Relaxed structures: Hf2TiN3

A uniaxial stress strained Hf2TiN3 along [001]. Positive strain is tensile. Indices refer to the conventional cell of the ordered crystal (C2/m). On the cubic axes of the simpler crystal in which Ti and Hf aren't told apart, [001] is of the type <110>. The atoms and the rest of the lattice relaxed, so that the only stress is the imposed one.

Hf2TiN3 (C2/m), relaxed in PBE (Quantum ESPRESSO):
{"group": "C2/m", "cell": {"a": 13.754, "b": 3.163, "c": 6.292, "beta": 103.04}, "sites": [["Hf", "2a", 0, 0, 0], ["Hf", "2c", 0, 0, 0.5], ["Hf", "4i", 0.1703, 0.5, 0.3286], ["N", "4i", 0.001, 0.5, 0.75], ["N", "4i", 0.1657, 0, 0.5856], ["N", "4i", 0.1672, 0, 0.0779], ["Ti", "4i", 0.1715, 0.5, 0.842]]}

Hf2TiN3 (C2/m), +1.2% uniaxial strain along [001], relaxed in PBE (Quantum ESPRESSO):
{"group": "C2/m", "cell": {"a": 13.739, "b": 3.149, "c": 6.367, "beta": 103.21}, "sites": [["Hf", "2a", 0, 0, 0], ["Hf", "2c", 0, 0, 0.5], ["Hf", "4i", 0.1703, 0.5, 0.3281], ["N", "4i", 0.0011, 0.5, 0.75], ["N", "4i", 0.1658, 0, 0.5851], ["N", "4i", 0.1674, 0, 0.0783], ["Ti", "4i", 0.1713, 0.5, 0.8429]]}

Hf2TiN3 (C2/m), +2.4% uniaxial strain along [001], relaxed in PBE (Quantum ESPRESSO):
{"group": "C2/m", "cell": {"a": 13.722, "b": 3.136, "c": 6.443, "beta": 103.39}, "sites": [["Hf", "2a", 0, 0, 0], ["Hf", "2c", 0, 0, 0.5], ["Hf", "4i", 0.1703, 0.5, 0.3276], ["N", "4i", 0.0012, 0.5, 0.75], ["N", "4i", 0.1658, 0, 0.5846], ["N", "4i", 0.1675, 0, 0.0785], ["Ti", "4i", 0.1712, 0.5, 0.8438]]}

Hf2TiN3 (C2/m), +3.6% uniaxial strain along [001], relaxed in PBE (Quantum ESPRESSO):
{"group": "C2/m", "cell": {"a": 13.706, "b": 3.124, "c": 6.518, "beta": 103.57}, "sites": [["Hf", "2a", 0, 0, 0], ["Hf", "2c", 0, 0, 0.5], ["Hf", "4i", 0.1703, 0.5, 0.327], ["N", "4i", 0.0012, 0.5, 0.7501], ["N", "4i", 0.1659, 0, 0.5839], ["N", "4i", 0.1676, 0, 0.0788], ["Ti", "4i", 0.1711, 0.5, 0.8448]]}

Hf2TiN3 (C2/m), +3.6% uniaxial strain along [001], other dimensions held, relaxed in PBE (Quantum ESPRESSO):
{"group": "C2/m", "cell": {"a": 13.78, "b": 3.163, "c": 6.518, "beta": 103.49}, "sites": [["Hf", "2a", 0, 0, 0], ["Hf", "2c", 0, 0, 0.5], ["Hf", "4i", 0.1706, 0.5, 0.3267], ["N", "4i", 0.0009, 0.5, 0.7497], ["N", "4i", 0.1658, 0, 0.5827], ["N", "4i", 0.1673, 0, 0.0796], ["Ti", "4i", 0.1715, 0.5, 0.8461]]}
